Relaxed structures: AuZn

Films of AuZn with (110) faces were cut to different thicknesses. Each has the bulk's composition, and bare surfaces. The in-plane lattice was held at the bulk's, and all atoms relaxed.

The (110) surface of AuZn (Pm-3m), 6.7 Å film, relaxed in PBE (VASP):
6
Lattice="3.1872 0 0 0 4.5073 0 0 0 17.4994" pbc="T T F"
Zn 1.594 0 6.413
Au 0 2.254 6.513
Au 0 0 8.75
Zn 1.594 2.254 8.75
Au 0 2.254 10.987
Zn 1.594 0 11.087

The (110) surface of AuZn (Pm-3m), 9.0 Å film, relaxed in PBE (VASP):
8
Lattice="3.1872 0 0 0 4.5073 0 0 0 19.7491" pbc="T T F"
Zn 1.594 0 6.474
Au 0 2.254 6.464
Zn 1.594 2.254 8.658
Au 0 0 8.834
Au 0 2.254 10.915
Zn 1.594 0 11.091
Au 0 0 13.285
Zn 1.594 2.254 13.275

The (110) surface of AuZn (Pm-3m), 11.2 Å film, relaxed in PBE (VASP):
10
Lattice="3.1872 0 0 0 4.5073 0 0 0 21.9988" pbc="T T F"
Zn 1.594 0 6.373
Au 0 2.254 6.447
Zn 1.594 2.254 8.693
Au 0 0 8.778
Zn 1.594 0 10.999
Au 0 2.254 10.999
Au 0 0 13.22
Zn 1.594 2.254 13.306
Zn 1.594 0 15.626
Au 0 2.254 15.552

The (110) surface of AuZn (Pm-3m), 13.5 Å film, relaxed in PBE (VASP):
12
Lattice="3.1872 0 0 0 4.5073 0 0 0 24.2485" pbc="T T F"
Zn 1.594 0 6.4
Au 0 2.254 6.42
Zn 1.594 2.254 8.629
Au 0 0 8.803
Au 0 2.254 10.927
Zn 1.594 0 11.072
Zn 1.594 2.254 13.177
Au 0 0 13.322
Au 0 2.254 15.445
Zn 1.594 0 15.62
Au 0 0 17.828
Zn 1.594 2.254 17.848
